Relaxed structures: LaPd4Sn2

Films of LaPd4Sn2 with (001) faces were cut to different thicknesses. Each has the bulk's composition, and bare surfaces. Indices refer to the conventional cell of the ordered crystal (P42/mnm). The in-plane lattice was held at the bulk's, and all atoms relaxed.

LaPd4Sn2 (P42/mnm), relaxed in r2SCAN:
{"group": "P4_2/mnm", "cell": {"a": 8.144, "c": 4.208}, "sites": [["La", "2a", 0, 0, 0], ["Pd", "8i", 0.0884, 0.3473, 0.5], ["Sn", "4f", 0.2195, 0.7805, 0.5]]}

The (001) surface of LaPd4Sn2 (P42/mnm), 4.2 Å film, relaxed in r2SCAN:
14
Lattice="8.1434 0 0 0 8.1434 0 0 0 15.1133" pbc="T T F"
Sn 6.484 1.66 5.98
Sn 1.66 6.484 5.98
La 4.072 4.072 6.651
Pd 2.476 0.616 6.988
Pd 0.616 2.476 6.988
Pd 7.527 5.668 6.988
Pd 5.668 7.527 6.988
Pd 4.688 1.596 8.125
Pd 6.547 3.455 8.125
Pd 1.596 4.688 8.125
Pd 3.455 6.547 8.125
La 0 0 8.462
Sn 2.412 2.412 9.133
Sn 5.731 5.731 9.133

The (001) surface of LaPd4Sn2 (P42/mnm), 4.2 Å film, relaxed in PBEsol:
14
Lattice="8.0012 0 0 0 8.0012 0 0 0 15.1133" pbc="T T F"
Sn 6.367 1.634 5.962
Sn 1.634 6.367 5.962
La 4.001 4.001 6.717
Pd 2.471 0.634 6.94
Pd 0.634 2.471 6.94
Pd 7.368 5.531 6.94
Pd 5.531 7.368 6.94
Pd 4.634 1.53 8.173
Pd 6.471 3.367 8.173
Pd 1.53 4.634 8.173
Pd 3.367 6.471 8.173
La 0 0 8.397
Sn 2.367 2.367 9.151
Sn 5.634 5.634 9.151

The (001) surface of LaPd4Sn2 (P42/mnm), 6.3 Å film, relaxed in r2SCAN:
21
Lattice="8.1434 0 0 0 8.1434 0 0 0 17.2267" pbc="T T F"
Sn 6.334 1.81 6.382
La 4.072 4.072 6.374
Sn 1.81 6.334 6.382
Pd 2.749 0.673 6.722
Pd 0.673 2.749 6.722
Pd 7.47 5.394 6.722
Pd 5.394 7.47 6.722
La 0 0 8.613
Pd 4.835 1.305 8.613
Sn 2.429 2.429 8.613
Pd 6.838 3.309 8.613
Pd 1.305 4.835 8.613
Sn 5.714 5.714 8.613
Pd 3.309 6.838 8.613
Pd 2.749 0.673 10.504
Pd 0.673 2.749 10.504
Pd 7.47 5.394 10.504
Pd 5.394 7.47 10.504
Sn 6.334 1.81 10.845
Sn 1.81 6.334 10.845
La 4.072 4.072 10.853

The (001) surface of LaPd4Sn2 (P42/mnm), 6.3 Å film, relaxed in PBEsol:
21
Lattice="8.0012 0 0 0 8.0012 0 0 0 17.2267" pbc="T T F"
Sn 6.249 1.753 6.358
La 4.001 4.001 6.387
Sn 1.753 6.249 6.358
Pd 2.746 0.702 6.689
Pd 0.702 2.746 6.689
Pd 7.3 5.255 6.689
Pd 5.255 7.3 6.689
La 0 0 8.613
Pd 4.787 1.237 8.613
Sn 2.403 2.403 8.613
Pd 6.764 3.214 8.613
Pd 1.237 4.787 8.613
Sn 5.598 5.598 8.613
Pd 3.214 6.764 8.613
Pd 2.746 0.702 10.537
Pd 0.702 2.746 10.537
Pd 7.3 5.255 10.537
Pd 5.255 7.3 10.537
La 4.001 4.001 10.84
Sn 6.249 1.753 10.869
Sn 1.753 6.249 10.869

The (001) surface of LaPd4Sn2 (P42/mnm), 8.5 Å film, relaxed in r2SCAN:
28
Lattice="8.1434 0 0 0 8.1434 0 0 0 19.34" pbc="T T F"
Sn 6.343 1.8 6.078
Sn 1.8 6.343 6.078
Pd 2.607 0.665 6.769
Pd 0.665 2.607 6.769
La 4.072 4.072 6.771
Pd 7.479 5.536 6.769
Pd 5.536 7.479 6.769
La 0 0 8.224
Pd 4.725 1.392 8.387
Pd 6.751 3.418 8.387
Pd 1.392 4.725 8.387
Pd 3.418 6.751 8.387
Sn 2.285 2.285 8.911
Sn 5.859 5.859 8.911
Sn 6.357 1.787 10.429
Sn 1.787 6.357 10.429
Pd 2.679 0.653 10.953
Pd 0.653 2.679 10.953
Pd 7.49 5.464 10.953
Pd 5.464 7.49 10.953
La 4.072 4.072 11.116
La 0 0 12.569
Pd 4.737 1.465 12.571
Pd 6.679 3.407 12.571
Pd 1.465 4.737 12.571
Pd 3.407 6.679 12.571
Sn 2.272 2.272 13.262
Sn 5.872 5.872 13.262

The (001) surface of LaPd4Sn2 (P42/mnm), 8.5 Å film, relaxed in PBEsol:
28
Lattice="8.0012 0 0 0 8.0012 0 0 0 19.34" pbc="T T F"
Sn 6.24 1.761 6.103
Sn 1.761 6.24 6.103
Pd 2.622 0.691 6.726
Pd 0.691 2.622 6.726
La 4.001 4.001 6.746
Pd 7.311 5.379 6.726
Pd 5.379 7.311 6.726
La 0 0 8.236
Pd 4.682 1.308 8.435
Pd 6.693 3.319 8.435
Pd 1.308 4.682 8.435
Pd 3.319 6.693 8.435
Sn 2.267 2.267 8.866
Sn 5.734 5.734 8.866
Sn 6.268 1.733 10.474
Sn 1.733 6.268 10.474
Pd 2.693 0.681 10.905
Pd 0.681 2.693 10.905
Pd 7.32 5.308 10.905
Pd 5.308 7.32 10.905
La 4.001 4.001 11.104
La 0 0 12.594
Pd 4.691 1.379 12.614
Pd 6.623 3.31 12.614
Pd 1.379 4.691 12.614
Pd 3.31 6.623 12.614
Sn 2.239 2.239 13.237
Sn 5.762 5.762 13.237

The (001) surface of LaPd4Sn2 (P42/mnm), 10.6 Å film, relaxed in r2SCAN:
35
Lattice="8.1434 0 0 0 8.1434 0 0 0 21.4534" pbc="T T F"
Sn 6.317 1.827 6.327
Sn 1.827 6.317 6.327
La 4.072 4.072 6.476
Pd 2.746 0.668 6.705
Pd 0.668 2.746 6.705
Pd 7.475 5.398 6.705
Pd 5.398 7.475 6.705
La 0 0 8.445
Pd 4.819 1.277 8.608
Pd 6.866 3.325 8.608
Pd 1.277 4.819 8.608
Pd 3.325 6.866 8.608
Sn 2.339 2.339 8.659
Sn 5.804 5.804 8.659
Pd 2.838 0.715 10.727
Sn 6.384 1.759 10.727
Pd 0.715 2.838 10.727
La 4.072 4.072 10.727
Pd 7.428 5.305 10.727
Sn 1.759 6.384 10.727
Pd 5.305 7.428 10.727
Pd 4.819 1.277 12.845
Sn 2.339 2.339 12.795
Pd 6.866 3.325 12.845
Pd 1.277 4.819 12.845
Sn 5.804 5.804 12.795
Pd 3.325 6.866 12.845
La 0 0 13.009
Pd 2.746 0.668 14.749
Pd 0.668 2.746 14.749
Pd 7.475 5.398 14.749
Pd 5.398 7.475 14.749
La 4.072 4.072 14.977
Sn 6.317 1.827 15.127
Sn 1.827 6.317 15.127

The (001) surface of LaPd4Sn2 (P42/mnm), 10.6 Å film, relaxed in PBEsol:
35
Lattice="8.0012 0 0 0 8.0012 0 0 0 21.4534" pbc="T T F"
Sn 6.243 1.758 6.299
Sn 1.758 6.243 6.299
La 4.001 4.001 6.5
Pd 2.746 0.701 6.66
Pd 0.701 2.746 6.66
Pd 7.3 5.255 6.66
Pd 5.255 7.3 6.66
La 0 0 8.493
Pd 4.766 1.217 8.591
Pd 6.784 3.236 8.591
Pd 1.217 4.766 8.591
Pd 3.236 6.784 8.591
Sn 2.305 2.305 8.651
Sn 5.696 5.696 8.651
Pd 2.82 0.731 10.727
Sn 6.277 1.724 10.727
Pd 0.731 2.82 10.727
La 4.001 4.001 10.727
Pd 7.271 5.181 10.727
Sn 1.724 6.277 10.727
Pd 5.181 7.271 10.727
Sn 2.305 2.305 12.802
Sn 5.696 5.696 12.802
Pd 4.766 1.217 12.862
Pd 6.784 3.236 12.862
Pd 1.217 4.766 12.862
Pd 3.236 6.784 12.862
La 0 0 12.961
Pd 2.746 0.701 14.794
Pd 0.701 2.746 14.794
Pd 7.3 5.255 14.794
Pd 5.255 7.3 14.794
La 4.001 4.001 14.954
Sn 6.243 1.758 15.154
Sn 1.758 6.243 15.154
